Relaxed structures: HfZr15S8

A second Hf atom was put on Zr sites at different distances from the first, in Hf-doped Zr2S. All runs used one cell of 24 atoms, in which the atoms and the lattice relaxed.

HfZr15S8 (P3m1), relaxed in r2SCAN:
{"group": "P3m1", "cell": {"a": 6.885, "c": 11.909}, "sites": [["Hf", "1a", 0, 0, 0.102], ["S", "1b", "1/3", "2/3", 0.2501], ["S", "1b", "1/3", "2/3", 0.7505], ["S", "3d", 0.3313, 0.1656, 0.2491], ["S", "3d", 0.333, 0.1665, 0.7503], ["Zr", "1a", 0, 0, 0.3975], ["Zr", "1c", "2/3", "1/3", 0.6029], ["Zr", "1c", "2/3", "1/3", 0.8971], ["Zr", "3d", 0.0001, 0.5, 0.1027], ["Zr", "3d", 0.1664, 0.3327, 0.898], ["Zr", "3d", 0.1668, 0.3335, 0.6029], ["Zr", "3d", 0.5001, 0.0001, 0.3968]]}

HfZr15S8 (P3m1), relaxed in PBEsol:
{"group": "P3m1", "cell": {"a": 6.798, "c": 11.801}, "sites": [["Hf", "1a", 0, 0, 0.1032], ["S", "1b", "1/3", "2/3", 0.25], ["S", "1b", "1/3", "2/3", 0.7506], ["S", "3d", 0.3315, 0.1658, 0.2493], ["S", "3d", 0.333, 0.1665, 0.7503], ["Zr", "1a", 0, 0, 0.3962], ["Zr", "1c", "2/3", "1/3", 0.6043], ["Zr", "1c", "2/3", "1/3", 0.8958], ["Zr", "3d", 0.0001, 0.5, 0.104], ["Zr", "3d", 0.1663, 0.3327, 0.8966], ["Zr", "3d", 0.1668, 0.3335, 0.6043], ["Zr", "3d", 0.5001, 0.0002, 0.3955]]}

HfZr7S4 (C2/m), close pair, relaxed in r2SCAN:
{"group": "C2/m", "cell": {"a": 11.917, "b": 6.874, "c": 11.893, "beta": 90.01}, "sites": [["Hf", "4i", 0.0829, 0, 0.1011], ["S", "4i", 0.2488, 0, 0.2486], ["S", "4i", 0.25, 0.5, 0.2498], ["S", "8j", 0.0002, 0.2481, 0.2487], ["Zr", "4i", 0.0832, 0.5, 0.3967], ["Zr", "4i", 0.0833, 0.5, 0.1028], ["Zr", "4i", 0.0833, 0, 0.3974], ["Zr", "8j", 0.1667, 0.2495, 0.8981], ["Zr", "8j", 0.1668, 0.2502, 0.6033]]}

HfZr7S4 (C2/m), close pair, relaxed in PBEsol:
{"group": "C2/m", "cell": {"a": 11.763, "b": 6.791, "c": 11.791, "beta": 90.01}, "sites": [["Hf", "4i", 0.083, 0, 0.6024], ["S", "4i", 0.2491, 0, 0.7488], ["S", "4i", 0.2499, 0, 0.2502], ["S", "8j", 0.0003, 0.2483, 0.749], ["Zr", "4i", 0.0832, 0.5, 0.8954], ["Zr", "4i", 0.0833, 0.5, 0.604], ["Zr", "4i", 0.0834, 0, 0.8961], ["Zr", "8j", 0.1666, 0.2495, 0.3968], ["Zr", "8j", 0.1667, 0.2503, 0.1046]]}

HfZr7S4 (P-3m1), middle pair, relaxed in r2SCAN:
{"group": "P-3m1", "cell": {"a": 6.877, "c": 11.898}, "sites": [["Hf", "2d", "1/3", "2/3", 0.898], ["S", "2c", 0, 0, 0.2496], ["S", "6i", 0.0017, 0.5008, 0.7512], ["Zr", "2d", "1/3", "2/3", 0.6026], ["Zr", "6i", 0.1666, 0.3332, 0.3967], ["Zr", "6i", 0.1669, 0.3339, 0.1019]]}

HfZr7S4 (P-3m1), middle pair, relaxed in PBEsol:
{"group": "P-3m1", "cell": {"a": 6.791, "c": 11.791}, "sites": [["Hf", "2d", "1/3", "2/3", 0.8968], ["S", "2c", 0, 0, 0.2495], ["S", "6i", 0.0014, 0.5007, 0.751], ["Zr", "2d", "1/3", "2/3", 0.604], ["Zr", "6i", 0.1666, 0.3333, 0.3954], ["Zr", "6i", 0.1669, 0.3339, 0.1032]]}

HfZr7S4 (Cmc21), far pair, relaxed in r2SCAN:
{"group": "Cmc2_1", "cell": {"a": 6.881, "b": 11.905, "c": 11.894}, "sites": [["Hf", "4a", 0, 0.4165, 0.1021], ["S", "4a", 0, 0.2504, 0.7504], ["S", "4a", 0, 0.2508, 0.2496], ["S", "8b", 0.2482, 0.4994, 0.2494], ["Zr", "4a", 0, 0.0833, 0.8968], ["Zr", "4a", 0, 0.0834, 0.6028], ["Zr", "4a", 0, 0.4169, 0.3983], ["Zr", "8b", 0.2496, 0.3336, 0.8977], ["Zr", "8b", 0.2499, 0.1667, 0.1028]]}

HfZr7S4 (Cmc21), far pair, relaxed in PBEsol:
{"group": "Cmc2_1", "cell": {"a": 6.791, "b": 11.764, "c": 11.791}, "sites": [["Hf", "4a", 0, 0.4166, 0.3967], ["S", "4a", 0, 0.2502, 0.7497], ["S", "4a", 0, 0.2509, 0.2501], ["S", "8b", 0.2484, 0.4997, 0.2504], ["Zr", "4a", 0, 0.0832, 0.6045], ["Zr", "4a", 0, 0.0834, 0.8959], ["Zr", "4a", 0, 0.417, 0.1031], ["Zr", "8b", 0.2496, 0.3335, 0.6037], ["Zr", "8b", 0.2499, 0.1667, 0.3959]]}
